Crystal record: Pb2SeSO6 (Pm)

This crystal was built from PbSO3 (P21/m) by replacing 50% of the S by Se in an ordered pattern.

The geometry is from PBEsol (VASP, 520 eV cutoff) under symmetry constraints. Single-point runs followed with the hybrid HSE06@PBE (GPAW). Values from the machine-learned potential SevenNet-l3i5 follow a separate relaxation.

Computing times, on virtual CPUs of a shared server
Method | k-points | One run
PBEsol (VASP) | 6×5×4 | not given
r2SCAN+rVV10 (VASP) | 6×5×4 | not given
HSE06@PBE (GPAW) | 3×3×2 | 3.4 min on 2 CPUs
SevenNet-l3i5 | n/a | under 1 s on 1 CPU
One run is the wall time to compute the 10-atom cell from scratch, at fixed geometry with those k-points, plus any analysis of its bands, orbitals and charges, which differs between methods.

The HSE06@PBE k-mesh misses a band edge, which was reached by a step of 0.45 eV along the PBEsol bands. Spin-orbit coupling is left out of the properties listed below, though the crystal holds Pb. The formation energy's elemental references include the S8 molecule.

The crystal is monoclinic (Pm). Its primitive cell in fractional coordinates:
a, b, c = 4.495, 5.408, 6.445 Å; α, β, γ = 90°, 106.49°, 90°
O 0.191 0.0252 0.321
O 0.7947 0.5086 0.6639
O 0.7947 0.9914 0.6639
O 0.191 0.4748 0.321
O 0.7283 0.25 0.1224
O 0.3075 0.75 0.8771
Se 0.9144 0.75 0.8439
S 0.0824 0.25 0.169
Pb 0.3551 0.25 0.718
Pb 0.6408 0.75 0.2998

Se has 3 O at 1.72 to 1.73 Å; S has 3 O at 1.53 to 1.55 Å.

Band gap (eV): PBEsol gives 2.89, HSE06@PBE gives 4.10
Formation energy (eV/atom): PBEsol gives −1.248, SevenNet-l3i5 gives −1.170
Volume per atom (Å³): PBEsol gives 15.02, SevenNet-l3i5 gives 16.24
Mean static permittivity: PBEsol gives 34.9
Bulk modulus (GPa): PBEsol gives 55
Harmonic-mean electron mass (m_e): PBEsol gives 0.563

In PBEsol the gap is direct; the conduction edge is mainly Pb p and O s.

At 0 K, PBEsol finds no imaginary vibration at the zone centre, though SevenNet-l3i5 finds it unstable against strain.